Relaxed structures: SnSi3O8

A uniaxial stress strained SnSi3O8 along [010]. Positive strain is tensile. Indices refer to the conventional cell of the ordered crystal (C2/m). On the tetragonal axes of the simpler crystal in which Si and Sn aren't told apart, [010] is of the type <001>. The atoms and the rest of the lattice relaxed, so that the only stress is the imposed one.

SnSi3O8 (C2/m), -2% uniaxial strain along [010], relaxed in PBE (Quantum ESPRESSO):
{"group": "C2/m", "cell": {"a": 8.729, "b": 5.592, "c": 4.433, "beta": 91.59}, "sites": [["O", "4i", 0.1538, 0.5, 0.6513], ["O", "4i", 0.1591, 0, 0.7051], ["O", "8j", 0.1026, 0.2212, 0.2025], ["Si", "2a", 0, 0, 0], ["Si", "4f", 0.25, 0.25, 0.5], ["Sn", "2b", 0, 0.5, 0]]}

SnSi3O8 (C2/m), -1% uniaxial strain along [010], relaxed in PBE (Quantum ESPRESSO):
{"group": "C2/m", "cell": {"a": 8.699, "b": 5.649, "c": 4.417, "beta": 91.67}, "sites": [["O", "4i", 0.1539, 0.5, 0.651], ["O", "4i", 0.1589, 0, 0.7066], ["O", "8j", 0.1025, 0.2214, 0.203], ["Si", "2a", 0, 0, 0], ["Si", "4f", 0.25, 0.25, 0.5], ["Sn", "2b", 0, 0.5, 0]]}

SnSi3O8 (C2/m), +1% uniaxial strain along [010], relaxed in PBE (Quantum ESPRESSO):
{"group": "C2/m", "cell": {"a": 8.641, "b": 5.763, "c": 4.386, "beta": 91.8}, "sites": [["O", "4i", 0.154, 0.5, 0.6504], ["O", "4i", 0.1583, 0, 0.7097], ["O", "8j", 0.1024, 0.2218, 0.204], ["Si", "2a", 0, 0, 0], ["Si", "4f", 0.25, 0.25, 0.5], ["Sn", "2b", 0, 0.5, 0]]}

SnSi3O8 (C2/m), +2% uniaxial strain along [010], relaxed in PBE (Quantum ESPRESSO):
{"group": "C2/m", "cell": {"a": 8.613, "b": 5.82, "c": 4.372, "beta": 91.86}, "sites": [["O", "4i", 0.1541, 0.5, 0.6501], ["O", "4i", 0.1579, 0, 0.7112], ["O", "8j", 0.1023, 0.2221, 0.2045], ["Si", "2a", 0, 0, 0], ["Si", "4f", 0.25, 0.25, 0.5], ["Sn", "2b", 0, 0.5, 0]]}

SnSi3O8 (C2/m), +2% uniaxial strain along [010], other dimensions held, relaxed in PBE (Quantum ESPRESSO):
{"group": "C2/m", "cell": {"a": 8.67, "b": 5.82, "c": 4.401, "beta": 91.73}, "sites": [["O", "4i", 0.1545, 0.5, 0.6503], ["O", "4i", 0.1581, 0, 0.7099], ["O", "8j", 0.1022, 0.2222, 0.2038], ["Si", "2a", 0, 0, 0], ["Si", "4f", 0.25, 0.25, 0.5], ["Sn", "2b", 0, 0.5, 0]]}
